Relaxed structures from a DFT study of B on Hf's site in HfO2 (Pca21)

They can include metastable forms and reference structures, such as a clean host or a free molecule. Learned potentials proposed many of the starting structures, and made any amorphous part.

A periodic cell (1 B, 63 Hf and 128 O atoms, charge +3), relaxed in r2SCAN:
192
Lattice="0 10.0601 10.1175 0 10.0601 -10.1175 -10.4923 10.0601 0" pbc="T T T"
O -0.7 9.944 -9.233
O -3.861 14.928 -8.814
O -6.456 15.266 -8.849
O -1.792 12.852 -8.43
O -7.116 17.917 -8.306
Hf -5.438 13.935 -7.553
Hf -8.028 16.226 -7.601
Hf -0.108 8.793 -7.548
Hf -2.824 11.346 -7.51
O -1.394 10.234 -6.484
O -9.236 19.949 -6.358
O -4.04 14.91 -6.303
O -6.661 15.278 -6.313
O -0.747 12.875 -5.873
O -8.617 22.352 -5.922
O -0.709 7.893 -5.763
O -3.367 12.258 -5.767
O -5.965 12.91 -5.772
O -8.592 17.284 -5.825
O -3.343 17.279 -5.792
O -5.944 17.938 -5.769
Hf -2.461 8.899 -5.095
Hf -7.686 13.904 -5.062
Hf -10.304 16.279 -5.089
Hf -7.68 18.931 -5.051
Hf -10.306 21.287 -5.101
Hf -5.106 11.225 -5.032
Hf -2.454 13.932 -5.032
Hf -5.07 16.267 -5.027
O -1.216 10.239 -3.877
O -1.205 5.269 -3.806
O -3.847 9.859 -3.805
O -6.479 10.262 -3.766
O -9.083 14.904 -3.82
O -3.825 14.895 -3.777
O -6.458 15.242 -3.787
O -1.193 15.236 -3.804
O -9.08 19.919 -3.82
O -3.821 19.909 -3.798
O -6.448 20.295 -3.79
O -9.063 24.95 -3.8
O -1.933 7.882 -3.277
O -1.913 12.881 -3.279
O -9.773 17.243 -3.258
O -7.161 17.926 -3.261
O -1.886 17.884 -3.343
O -9.77 22.284 -3.323
O -7.158 22.95 -3.276
O -4.556 12.223 -3.241
O -7.199 12.886 -3.23
O -4.537 17.248 -3.233
Hf -0.112 3.941 -2.684
Hf -0.186 8.875 -2.567
Hf -2.787 6.202 -2.508
Hf -5.409 8.876 -2.544
Hf -8.045 11.218 -2.498
Hf -2.801 11.22 -2.535
Hf -5.42 13.904 -2.516
Hf -0.165 13.874 -2.534
Hf -8.024 16.275 -2.525
Hf -2.776 16.256 -2.523
Hf -5.41 18.947 -2.516
Hf -8.036 21.267 -2.534
O -1.609 20.09 -1.439
O -4.058 9.854 -1.265
O -6.722 10.194 -1.251
O -1.424 10.198 -1.305
O -9.273 14.807 -1.254
O -1.426 15.21 -1.279
O -6.628 15.3 -1.261
O -9.303 19.893 -1.268
O -6.694 20.291 -1.256
O -9.279 24.929 -1.282
O -1.367 4.868 -1.239
O -4.048 14.87 -1.249
O -4.112 19.954 -1.25
O -0.734 7.776 -0.799
O -6.08 12.852 -0.752
O -3.326 17.259 -0.75
O -0.736 17.808 -0.805
O -3.201 22.306 -0.751
O -3.288 7.14 -0.699
O -5.899 7.861 -0.738
O -3.354 12.227 -0.738
O -0.715 12.866 -0.74
O -8.562 17.215 -0.709
O -5.96 17.934 -0.723
O -8.573 22.28 -0.745
O -5.919 22.953 -0.732
O -8.552 27.296 -0.733
O -8.569 12.202 -0.438
Hf -5.083 6.182 0.001
Hf -7.594 8.765 0.015
Hf -2.442 8.867 -0.007
Hf -5.057 11.225 0.01
Hf -2.449 13.896 0.008
Hf -10.297 16.247 0.013
Hf -5.035 16.284 -0.007
Hf -7.678 18.927 0.011
Hf -2.415 18.917 -0.011
Hf -10.3 21.278 -0.001
Hf -5.041 21.287 0.014
Hf -7.688 23.943 -0.006
Hf -10.316 26.266 -0.027
Hf -2.606 3.885 0.095
Hf -7.613 14.051 0.072
B -9.953 10.21 0.278
O -9.874 11.948 0.274
O -1.177 10.222 1.228
O -1.242 5.24 1.268
O -8.931 9.88 1.251
O -3.791 9.872 1.253
O -6.375 10.219 1.289
O -9.088 14.891 1.295
O -3.813 14.914 1.277
O -6.433 15.299 1.275
O -1.191 15.267 1.257
O -9.03 19.933 1.284
O -3.638 20.041 1.269
O -6.365 20.283 1.274
O -9.061 24.921 1.257
O -9.682 12.248 1.66
O -4.521 7.21 1.789
O -1.896 7.898 1.8
O -4.514 12.246 1.784
O -7.115 12.933 1.822
O -1.892 12.906 1.811
O -9.775 17.266 1.78
O -4.496 17.305 1.775
O -7.145 17.947 1.835
O -1.875 17.953 1.837
O -9.771 22.275 1.819
O -4.485 22.385 1.771
O -7.141 22.953 1.812
O -9.738 27.301 1.76
Hf -0.148 8.897 2.531
Hf -2.771 11.229 2.519
Hf -0.156 13.903 2.526
Hf -2.773 16.272 2.532
Hf -0.211 3.962 2.566
Hf -2.802 6.26 2.557
Hf -5.36 8.867 2.558
Hf -7.882 11.22 2.555
Hf -5.379 13.917 2.557
Hf -8.041 16.294 2.574
Hf -5.395 18.928 2.566
Hf -8.027 21.292 2.556
O -1.42 5.208 3.784
O -4.008 9.884 3.788
O -6.621 10.237 3.815
O -1.383 10.265 3.763
O -9.308 14.939 3.81
O -4.025 14.912 3.813
O -6.657 15.272 3.799
O -1.402 15.276 3.793
O -9.277 19.925 3.846
O -4.047 19.967 3.796
O -6.663 20.298 3.816
O -9.266 24.96 3.782
O -0.707 7.874 4.292
O -3.316 12.242 4.327
O -5.955 12.89 4.327
O -8.569 17.278 4.345
O -3.339 17.28 4.323
O -0.674 12.936 4.378
O -5.95 17.949 4.36
O -8.571 22.284 4.367
Hf -2.428 8.896 5.039
Hf -5.048 11.229 5.08
Hf -7.694 13.917 5.057
Hf -2.45 13.908 5.065
Hf -10.32 16.296 5.105
Hf -5.061 16.26 5.08
Hf -7.7 18.946 5.094
Hf -10.322 21.298 5.079
O -1.194 10.23 6.266
O -3.805 14.898 6.344
O -6.441 15.26 6.319
O -9.065 19.925 6.439
O -4.523 12.236 6.85
O -1.841 12.908 6.873
O -4.508 17.24 6.892
O -9.761 17.259 6.866
O -7.132 17.924 6.868
O -9.783 22.283 6.977
Hf -0.235 8.869 7.613
Hf -2.78 11.217 7.564
Hf -5.419 13.898 7.581
Hf -8.034 16.24 7.577
O -4.059 14.893 8.873
O -6.663 15.253 8.853
O -9.458 19.917 9.099

A periodic cell (1 B, 63 Hf and 128 O atoms, atomic moments summing to 0.9 μB), relaxed in r2SCAN:
192
Lattice="0 10.0601 10.1175 0 10.0601 -10.1175 -10.4923 10.0601 0" pbc="T T T"
O -3.815 14.903 -8.855
O -6.444 15.264 -8.855
O -1.308 10.125 -8.803
O -9.038 19.826 -8.751
O -1.929 12.926 -8.262
O -7.143 17.915 -8.29
Hf -0.084 8.875 -7.594
Hf -2.827 11.251 -7.561
Hf -5.429 13.919 -7.571
Hf -8.037 16.254 -7.587
O -1.416 10.259 -6.329
O -4.053 14.908 -6.324
O -6.673 15.269 -6.316
O -9.295 19.97 -6.293
O -8.646 22.362 -5.918
O -0.695 7.894 -5.769
O -3.35 12.236 -5.766
O -5.96 12.913 -5.764
O -0.726 12.909 -5.806
O -8.578 17.276 -5.783
O -3.341 17.272 -5.786
O -5.953 17.957 -5.766
Hf -2.439 8.888 -5.061
Hf -2.463 13.916 -5.052
Hf -10.321 16.273 -5.062
Hf -5.081 16.27 -5.052
Hf -7.701 18.953 -5.057
Hf -10.332 21.301 -5.051
Hf -5.087 11.227 -5.04
Hf -7.7 13.898 -5.035
O -1.191 5.221 -3.784
O -3.83 9.874 -3.797
O -6.467 10.244 -3.782
O -1.206 10.243 -3.796
O -9.083 14.9 -3.785
O -3.833 14.902 -3.797
O -6.459 15.274 -3.791
O -1.203 15.254 -3.796
O -9.071 19.946 -3.792
O -3.829 19.921 -3.794
O -6.449 20.307 -3.804
O -9.066 24.978 -3.787
O -1.917 7.878 -3.25
O -1.915 12.901 -3.263
O -9.777 17.265 -3.251
O -1.899 17.902 -3.302
O -7.167 17.952 -3.252
O -9.775 22.313 -3.282
O -7.167 22.963 -3.278
O -4.545 12.23 -3.24
O -7.179 12.91 -3.209
O -4.547 17.258 -3.247
Hf -0.132 3.869 -2.544
Hf -2.785 6.192 -2.506
Hf -5.422 8.885 -2.516
Hf -0.175 8.881 -2.529
Hf -8.092 11.173 -2.503
Hf -2.798 11.23 -2.525
Hf -5.427 13.907 -2.529
Hf -0.172 13.913 -2.522
Hf -8.039 16.276 -2.53
Hf -2.787 16.261 -2.538
Hf -5.422 18.946 -2.529
Hf -8.042 21.295 -2.522
O -4.027 9.86 -1.265
O -1.418 10.238 -1.27
O -9.252 14.912 -1.259
O -4.038 14.885 -1.261
O -6.627 15.322 -1.265
O -1.421 15.265 -1.267
O -9.302 19.933 -1.269
O -4.101 19.958 -1.264
O -1.545 20.161 -1.349
O -6.688 20.302 -1.27
O -9.288 24.94 -1.265
O -1.406 5.144 -1.248
O -6.619 10.31 -1.249
O -3.334 17.258 -0.751
O -3.325 7.191 -0.714
O -5.961 7.892 -0.733
O -0.716 7.863 -0.736
O -3.341 12.232 -0.721
O -5.981 12.929 -0.71
O -0.718 12.904 -0.729
O -8.574 17.27 -0.725
O -0.705 17.909 -0.706
O -5.951 17.954 -0.712
O -8.582 22.295 -0.726
O -3.278 22.291 -0.705
O -5.952 22.965 -0.74
O -8.55 27.261 -0.662
O -0.512 2.861 -0.555
O -8.707 12.289 -0.599
Hf -5.085 6.212 -0.003
Hf -7.741 8.917 -0.01
Hf -2.457 8.885 0
Hf -5.074 11.226 -0.003
Hf -2.456 13.916 0.007
Hf -7.608 14.004 0.034
Hf -10.307 16.269 0.011
Hf -5.049 16.278 -0.006
Hf -7.698 18.949 0.002
Hf -2.471 18.943 -0.038
Hf -10.324 21.294 0.003
Hf -5.083 21.299 0.007
Hf -7.697 23.974 0.001
Hf -10.311 26.304 0.007
Hf -2.452 3.835 0.054
B -9.914 12.418 0.107
O -1.189 5.224 1.286
O -3.839 9.875 1.258
O -6.459 10.246 1.261
O -1.215 10.246 1.255
O -9.055 14.931 1.28
O -3.825 14.911 1.271
O -6.433 15.289 1.27
O -1.213 15.279 1.273
O -9.075 19.941 1.252
O -3.842 19.942 1.262
O -6.452 20.311 1.26
O -9.073 24.932 1.272
O -9.825 12.331 1.501
O -4.539 7.202 1.804
O -1.92 7.887 1.799
O -4.544 12.238 1.813
O -7.163 12.914 1.797
O -1.918 12.913 1.815
O -9.782 17.286 1.793
O -4.52 17.281 1.797
O -7.161 17.953 1.813
O -1.89 17.974 1.816
O -9.796 22.29 1.814
O -4.545 22.309 1.807
O -7.16 22.968 1.804
O -9.798 27.268 1.837
Hf -2.804 6.22 2.539
Hf -5.433 8.876 2.529
Hf -0.178 8.897 2.524
Hf -8.044 11.195 2.479
Hf -2.806 11.234 2.535
Hf -0.174 13.914 2.543
Hf -2.8 16.268 2.546
Hf -5.415 18.952 2.527
Hf -8.049 21.296 2.53
Hf -0.189 3.902 2.572
Hf -5.42 13.906 2.551
Hf -8.051 16.294 2.561
O -1.438 5.215 3.799
O -4.054 9.886 3.79
O -6.691 10.254 3.773
O -1.419 10.254 3.787
O -4.047 14.916 3.8
O -9.324 14.952 3.812
O -6.685 15.269 3.795
O -1.427 15.278 3.805
O -9.29 19.936 3.771
O -4.048 19.938 3.796
O -6.663 20.311 3.794
O -9.292 24.963 3.806
O -0.711 7.886 4.307
O -3.327 12.244 4.345
O -5.965 12.911 4.34
O -8.583 17.285 4.346
O -3.329 17.274 4.335
O -5.951 17.941 4.329
O -8.579 22.298 4.328
O -0.704 12.926 4.36
Hf -2.439 8.882 5.074
Hf -5.071 11.239 5.066
Hf -7.715 13.916 5.057
Hf -2.441 13.911 5.086
Hf -10.33 16.308 5.11
Hf -5.075 16.274 5.079
Hf -7.694 18.957 5.061
Hf -10.321 21.285 5.055
O -1.198 10.252 6.311
O -3.815 14.909 6.33
O -6.444 15.271 6.32
O -9.073 19.972 6.268
O -4.533 12.24 6.859
O -1.887 12.923 6.925
O -9.782 17.281 6.895
O -4.53 17.264 6.878
O -7.154 17.941 6.856
O -9.777 22.297 6.88
Hf -2.786 11.216 7.594
Hf -5.416 13.917 7.585
Hf -8.044 16.277 7.61
Hf -0.16 8.933 7.68
O -6.661 15.265 8.849
O -9.106 19.771 8.751
O -4.048 14.901 8.857

A periodic cell (1 B, 63 Hf and 128 O atoms, charge +2, atomic moments summing to 0.9 μB), relaxed in r2SCAN:
192
Lattice="0 10.0601 10.1175 0 10.0601 -10.1175 -10.4923 10.0601 0" pbc="T T T"
O -0.978 10.372 -8.858
O -3.898 14.946 -8.809
O -6.478 15.288 -8.841
O -1.871 12.932 -8.36
O -7.206 17.984 -8.286
Hf -2.764 11.271 -7.567
Hf -5.448 13.924 -7.56
Hf -8.036 16.259 -7.589
Hf -0.164 8.818 -7.526
O -1.418 10.233 -6.332
O -4.056 14.905 -6.303
O -6.675 15.268 -6.309
O -9.252 19.92 -6.323
O -0.71 7.886 -5.758
O -3.34 12.24 -5.788
O -5.958 12.905 -5.772
O -0.73 12.905 -5.768
O -8.584 17.262 -5.772
O -3.344 17.267 -5.765
O -5.96 17.935 -5.775
O -8.563 22.294 -5.741
Hf -5.074 11.227 -5.057
Hf -7.689 13.884 -5.051
Hf -10.31 16.268 -5.079
Hf -10.316 21.283 -5.052
Hf -2.467 8.89 -5.049
Hf -2.472 13.915 -5.025
Hf -5.084 16.261 -5.029
Hf -7.691 18.933 -5.039
O -1.2 5.25 -3.794
O -3.846 9.866 -3.795
O -6.471 10.232 -3.802
O -1.214 10.232 -3.801
O -9.085 14.895 -3.808
O -3.842 14.893 -3.774
O -1.208 15.247 -3.789
O -6.465 15.251 -3.779
O -9.084 19.913 -3.793
O -3.823 19.914 -3.79
O -6.449 20.297 -3.782
O -9.066 24.963 -3.774
O -1.894 17.896 -3.297
O -1.931 7.868 -3.25
O -4.552 12.219 -3.245
O -7.183 12.89 -3.222
O -1.93 12.897 -3.241
O -9.782 17.235 -3.237
O -4.549 17.254 -3.231
O -7.165 17.93 -3.24
O -9.794 22.276 -3.247
O -7.158 22.963 -3.235
Hf -0.108 3.901 -2.683
Hf -8.044 11.108 -2.595
Hf -2.792 6.191 -2.491
Hf -5.413 8.876 -2.535
Hf -0.183 8.865 -2.533
Hf -2.798 11.222 -2.515
Hf -5.441 13.892 -2.514
Hf -0.176 13.894 -2.514
Hf -8.029 16.273 -2.525
Hf -2.788 16.26 -2.531
Hf -5.411 18.952 -2.51
Hf -8.044 21.276 -2.519
O -1.526 20.16 -1.367
O -4.025 9.839 -1.263
O -1.417 10.207 -1.267
O -6.612 10.295 -1.266
O -6.648 15.297 -1.256
O -1.426 15.26 -1.26
O -9.299 19.89 -1.261
O -4.085 19.963 -1.252
O -6.687 20.292 -1.255
O -9.292 24.931 -1.258
O -1.377 4.875 -1.235
O -9.281 14.777 -1.247
O -4.054 14.888 -1.244
O -0.75 7.774 -0.766
O -3.322 7.154 -0.69
O -5.972 7.909 -0.734
O -3.372 12.238 -0.725
O -6.08 12.884 -0.699
O -0.729 12.888 -0.717
O -8.576 17.2 -0.701
O -3.322 17.284 -0.737
O -5.958 17.937 -0.713
O -0.682 17.917 -0.7
O -8.575 22.278 -0.718
O -3.199 22.311 -0.726
O -5.922 22.966 -0.711
O -8.536 27.257 -0.656
O -8.705 12.103 -0.515
O -10.052 11.856 -0.269
Hf -5.129 6.229 0.007
Hf -7.717 8.913 -0.033
Hf -2.46 8.872 0.007
Hf -5.073 11.215 0.002
Hf -2.457 13.911 0.014
Hf -10.324 16.22 0.016
Hf -5.047 16.279 -0.002
Hf -7.693 18.923 0.008
Hf -2.419 18.942 -0.022
Hf -10.315 21.279 0.002
Hf -5.051 21.295 0.02
Hf -7.703 23.964 0.005
Hf -10.307 26.296 0.004
Hf -2.627 3.908 0.113
Hf -7.646 14.017 0.057
B -10.207 11.04 1.077
O -9.135 10.032 1.244
O -1.206 10.228 1.246
O -1.265 5.251 1.275
O -3.842 9.878 1.254
O -6.472 10.258 1.277
O -9.13 14.846 1.3
O -3.835 14.912 1.281
O -6.475 15.283 1.258
O -1.214 15.284 1.274
O -9.058 19.926 1.252
O -3.719 19.99 1.266
O -6.4 20.286 1.26
O -9.081 24.94 1.273
O -4.564 7.223 1.808
O -1.935 7.9 1.819
O -4.56 12.24 1.812
O -7.203 12.947 1.84
O -1.923 12.911 1.821
O -9.795 17.244 1.782
O -4.516 17.283 1.789
O -7.164 17.94 1.835
O -1.899 18 1.831
O -9.79 22.28 1.815
O -4.488 22.353 1.783
O -7.15 22.96 1.807
O -9.783 27.314 1.822
O -9.871 12.101 2.02
Hf -5.43 8.885 2.544
Hf -0.172 8.881 2.522
Hf -2.802 11.225 2.532
Hf -0.17 13.909 2.536
Hf -2.786 16.274 2.537
Hf -5.398 18.94 2.545
Hf -8.042 21.282 2.529
Hf -0.22 3.912 2.596
Hf -2.822 6.251 2.573
Hf -7.945 11.246 2.612
Hf -5.407 13.917 2.563
Hf -8.064 16.273 2.565
O -1.437 5.202 3.8
O -4.035 9.875 3.793
O -6.636 10.243 3.828
O -1.403 10.252 3.776
O -9.303 14.913 3.828
O -4.035 14.906 3.81
O -6.663 15.279 3.797
O -1.419 15.279 3.801
O -9.283 19.923 3.759
O -4.036 19.945 3.788
O -6.656 20.302 3.788
O -9.285 24.961 3.793
O -0.707 7.87 4.309
O -3.319 12.235 4.342
O -5.953 12.901 4.336
O -8.582 17.259 4.334
O -3.33 17.27 4.332
O -5.934 17.938 4.338
O -8.574 22.28 4.334
O -0.687 12.939 4.374
Hf -7.688 18.927 5.033
Hf -10.325 21.273 5.037
Hf -2.43 8.882 5.071
Hf -5.053 11.228 5.087
Hf -7.692 13.931 5.093
Hf -2.448 13.907 5.07
Hf -10.328 16.286 5.119
Hf -5.062 16.26 5.081
O -9.079 19.936 6.236
O -1.192 10.241 6.294
O -6.435 15.263 6.327
O -3.802 14.897 6.351
O -7.142 17.927 6.846
O -4.519 12.239 6.868
O -1.846 12.902 6.889
O -4.511 17.243 6.897
O -9.777 17.263 6.892
O -9.759 22.268 6.913
Hf -2.766 11.21 7.58
Hf -5.419 13.901 7.598
Hf -8.046 16.27 7.615
Hf -0.163 8.916 7.652
O -9.075 19.732 8.715
O -4.074 14.914 8.884
O -6.667 15.262 8.86

A periodic cell (1 B, 31 Hf and 64 O atoms, charge +3), relaxed in r2SCAN:
96
Lattice="10.4923 0 0 5.2462 -10.0601 0 5.2462 0 -10.1175" pbc="T T T"
Hf 10.59 -3.899 -10.106
Hf 18.454 -6.235 -10.034
Hf 13.231 -5.987 -9.968
O 19.769 -9.584 -9.077
O 14.582 -9.933 -8.892
O 11.93 -0.194 -8.896
O 17.1 -5.214 -8.834
O 9.2 -4.801 -8.846
O 14.488 -4.792 -8.817
O 6.713 -0.172 -8.843
O 11.813 -5.241 -8.739
O 16.446 -7.853 -8.396
O 13.79 -7.207 -8.323
O 11.203 -2.859 -8.34
O 5.937 -2.825 -8.307
O 8.578 -2.161 -8.274
O 13.827 -2.054 -8.302
O 8.594 -7.139 -8.175
Hf 13.101 -9.041 -7.678
Hf 5.163 -1.067 -7.697
Hf 18.134 -8.84 -7.587
Hf 15.539 -6.219 -7.553
Hf 7.648 -3.809 -7.582
Hf 10.331 -1.229 -7.562
Hf 12.93 -3.767 -7.544
Hf 10.199 -6.041 -7.428
O 11.426 -7.831 -7.204
O 9.116 -9.819 -6.454
O 11.709 -0.152 -6.379
O 14.349 -9.872 -6.311
O 6.413 -5.205 -6.303
O 9.063 -4.774 -6.294
O 14.312 -4.789 -6.303
O 6.516 -0.202 -6.336
O 11.702 -5.148 -6.238
O 12.312 -7.791 -6.011
O 17.595 -7.868 -5.788
O 14.951 -7.213 -5.776
O 12.385 -2.803 -5.802
O 4.574 -2.119 -5.834
O 7.177 -2.873 -5.736
O 9.801 -2.143 -5.743
O 9.733 -7.094 -5.63
Hf 10.594 -8.893 -5.146
Hf 5.414 -3.799 -5.065
Hf 13.317 -1.157 -5.148
Hf 15.899 -8.902 -5.04
Hf 7.981 -6.202 -5.016
Hf 13.319 -6.059 -5.018
Hf 10.663 -3.789 -4.978
Hf 8.042 -1.193 -5.023
O 9.258 -9.871 -3.884
O 6.611 -0.159 -3.851
O 11.892 -0.208 -3.898
O 14.509 -9.873 -3.768
O 9.261 -4.808 -3.778
O 14.538 -4.846 -3.78
O 6.622 -5.249 -3.731
O 11.915 -5.175 -3.739
O 11.225 -7.85 -3.365
O 8.587 -7.213 -3.274
O 13.843 -7.228 -3.297
O 3.341 -2.203 -3.332
O 5.994 -7.931 -3.183
O 5.982 -2.882 -3.241
O 11.218 -2.839 -3.179
O 8.577 -2.165 -3.191
Hf 7.759 -8.995 -2.624
Hf 12.885 -8.878 -2.617
Hf 5.093 -6.245 -2.553
Hf 10.298 -6.179 -2.621
Hf 5.064 -1.216 -2.587
Hf 7.704 -3.856 -2.525
Hf 12.966 -3.84 -2.464
Hf 10.406 -1.115 -2.489
O 1.426 -0.267 -1.385
O 9.212 -9.942 -1.328
O 6.532 -0.302 -1.317
O 14.314 -9.767 -1.241
O 6.398 -5.354 -1.172
O 11.627 -5.287 -1.226
O 3.802 -5.063 -1.243
O 9.08 -4.867 -1.244
O 12.287 -7.884 -0.787
O 8.064 -7.794 -0.808
O 9.508 -7.405 -0.774
O 4.498 -2.286 -0.817
O 7.178 -2.985 -0.656
O 1.938 -2.93 -0.667
O 9.811 -2.118 -0.694
O 4.475 -7.582 -0.459
B 14.713 -8.897 -0.181
Hf 10.739 -9.066 -0.031
Hf 10.669 -3.851 0.001
Hf 8.026 -1.278 -0.028
Hf 2.758 -1.149 -0.047

A periodic cell (32 Hf and 64 O atoms), relaxed in HSE06:
96
Lattice="10.4923 0 0 5.2462 -10.0601 0 5.2462 0 -10.1175" pbc="T T T"
Hf 10.662 -8.887 -10.109
Hf 15.908 -8.887 -10.109
Hf 13.286 -6.204 -10.109
Hf 18.532 -6.204 -10.109
Hf 10.662 -3.857 -10.109
Hf 15.908 -3.857 -10.109
Hf 8.04 -1.173 -10.109
Hf 13.286 -1.173 -10.109
O 14.526 -9.873 -8.848
O 19.772 -9.873 -8.848
O 11.903 -5.217 -8.849
O 17.149 -5.217 -8.849
O 9.28 -4.843 -8.848
O 14.526 -4.843 -8.848
O 6.657 -0.187 -8.849
O 11.903 -0.187 -8.849
O 11.198 -7.891 -8.303
O 16.444 -7.89 -8.303
O 8.575 -7.2 -8.302
O 13.821 -7.2 -8.302
O 5.951 -2.86 -8.303
O 11.198 -2.86 -8.303
O 8.575 -2.17 -8.303
O 13.821 -2.17 -8.303
Hf 12.945 -8.887 -7.58
Hf 18.191 -8.887 -7.58
Hf 10.323 -6.203 -7.58
Hf 15.569 -6.203 -7.58
Hf 7.699 -3.857 -7.58
Hf 12.945 -3.857 -7.58
Hf 5.077 -1.173 -7.58
Hf 10.323 -1.173 -7.58
O 9.082 -9.872 -6.319
O 14.328 -9.872 -6.319
O 6.459 -5.218 -6.319
O 11.705 -5.218 -6.319
O 9.082 -4.842 -6.319
O 14.328 -4.842 -6.319
O 6.459 -0.188 -6.319
O 11.705 -0.188 -6.319
O 7.164 -7.891 -5.773
O 12.41 -7.891 -5.773
O 9.787 -7.199 -5.773
O 15.033 -7.199 -5.773
O 7.164 -2.861 -5.773
O 12.41 -2.861 -5.773
O 4.541 -2.169 -5.773
O 9.787 -2.169 -5.773
Hf 10.662 -8.887 -5.05
Hf 15.908 -8.887 -5.05
Hf 8.039 -6.204 -5.05
Hf 13.286 -6.204 -5.05
Hf 5.416 -3.857 -5.05
Hf 10.662 -3.857 -5.05
Hf 8.039 -1.174 -5.05
Hf 13.286 -1.174 -5.05
O 9.28 -9.873 -3.79
O 14.526 -9.873 -3.79
O 6.657 -5.217 -3.79
O 11.903 -5.217 -3.79
O 9.28 -4.843 -3.79
O 14.526 -4.843 -3.79
O 6.657 -0.187 -3.79
O 11.903 -0.187 -3.79
O 5.952 -7.891 -3.244
O 11.198 -7.89 -3.244
O 8.575 -7.2 -3.244
O 13.821 -7.2 -3.244
O 5.952 -2.86 -3.244
O 11.198 -2.86 -3.244
O 3.329 -2.17 -3.244
O 8.575 -2.17 -3.244
Hf 7.699 -8.887 -2.521
Hf 12.945 -8.887 -2.521
Hf 5.077 -6.203 -2.521
Hf 10.323 -6.203 -2.521
Hf 7.699 -3.857 -2.521
Hf 12.945 -3.857 -2.521
Hf 5.077 -1.173 -2.521
Hf 10.323 -1.173 -2.521
O 9.082 -9.872 -1.26
O 14.328 -9.872 -1.26
O 6.459 -5.218 -1.26
O 11.705 -5.218 -1.26
O 3.835 -4.842 -1.26
O 9.082 -4.842 -1.26
O 1.213 -0.188 -1.26
O 6.459 -0.188 -1.26
O 7.164 -7.891 -0.714
O 12.41 -7.891 -0.714
O 4.541 -7.199 -0.715
O 9.787 -7.199 -0.715
O 1.918 -2.861 -0.714
O 7.164 -2.861 -0.714
O 4.541 -2.169 -0.715
O 9.787 -2.169 -0.715

A periodic cell (1 B, 31 Hf and 64 O atoms, charge +3), relaxed in HSE06:
96
Lattice="10.4923 0 0 5.2462 -10.0601 0 5.2462 0 -10.1175" pbc="T T T"
Hf 15.932 -8.848 -10.099
Hf 13.331 -6.076 -10.053
Hf 8.128 -1.273 -10.11
Hf 18.338 -6.158 -10.016
O 11.11 -8.162 -9.866
B 11.005 -9.89 -9.845
O 15.015 -0.08 -9.246
O 14.645 -9.89 -8.859
O 6.78 -0.149 -8.883
O 11.869 -5.199 -8.815
O 17.096 -5.164 -8.804
O 9.226 -4.8 -8.846
O 14.495 -4.792 -8.842
O 12.079 -0.045 -8.819
O 11.289 -7.844 -8.518
O 16.492 -7.748 -8.367
O 8.693 -7.25 -8.448
O 5.971 -2.815 -8.362
O 11.216 -2.801 -8.391
O 13.87 -7.17 -8.301
O 8.613 -2.131 -8.29
O 13.828 -2.12 -8.281
Hf 13.073 -8.878 -7.586
Hf 10.272 -6.085 -7.557
Hf 7.683 -3.789 -7.57
Hf 12.918 -3.781 -7.557
Hf 5.1 -1.212 -7.55
Hf 18.151 -8.726 -7.491
Hf 15.542 -6.138 -7.528
Hf 10.393 -1.163 -7.545
O 9.082 -9.839 -6.46
O 6.484 -0.13 -6.372
O 14.356 -9.828 -6.331
O 6.446 -5.162 -6.299
O 11.654 -5.141 -6.295
O 9.063 -4.814 -6.33
O 14.287 -4.805 -6.308
O 11.689 -0.109 -6.259
O 12.321 -7.791 -5.953
O 9.694 -7.212 -5.881
O 7.086 -7.813 -5.752
O 7.096 -2.79 -5.827
O 12.347 -2.776 -5.809
O 4.492 -2.114 -5.754
O 9.757 -2.146 -5.813
O 14.995 -7.163 -5.747
Hf 10.638 -8.864 -5.113
Hf 13.22 -6.178 -5.055
Hf 5.385 -3.789 -5.055
Hf 8.023 -1.139 -5.085
Hf 13.247 -1.12 -5.058
Hf 15.855 -8.843 -4.993
Hf 8.022 -6.15 -5.046
Hf 10.637 -3.791 -5.003
O 14.474 -9.858 -3.843
O 9.214 -9.814 -3.845
O 6.62 -5.18 -3.798
O 11.888 -5.192 -3.77
O 9.259 -4.865 -3.797
O 14.483 -4.775 -3.801
O 6.594 -0.186 -3.831
O 11.865 -0.165 -3.686
O 11.176 -7.84 -3.36
O 8.585 -2.212 -3.359
O 13.847 -7.201 -3.271
O 3.291 -2.154 -3.28
O 8.509 -7.207 -3.249
O 11.201 -2.85 -3.218
O 5.942 -2.848 -3.25
O 5.914 -7.881 -3.128
Hf 5.091 -6.102 -2.683
Hf 12.897 -8.888 -2.57
Hf 5.03 -1.153 -2.572
Hf 7.672 -8.881 -2.513
Hf 10.29 -6.212 -2.538
Hf 7.7 -3.812 -2.524
Hf 12.919 -3.839 -2.518
Hf 10.224 -1.141 -2.505
O 14.081 -10.05 -1.439
O 8.962 -9.935 -1.283
O 9.065 -4.846 -1.269
O 6.432 -5.322 -1.243
O 3.845 -5.174 -1.233
O 11.636 -5.218 -1.241
O 6.314 -0.162 -1.246
O 1 -0.199 -1.011
O 12.445 -7.84 -0.782
O 9.65 -7.27 -0.779
O 4.499 -2.29 -0.818
O 9.705 -2.259 -0.819
O 1.928 -2.906 -0.704
O 7.139 -2.89 -0.738
O 7.108 -7.925 -0.423
Hf 5.423 -3.889 -0.007
Hf 10.623 -3.822 -0.023
Hf 8.03 -1.179 -0.017
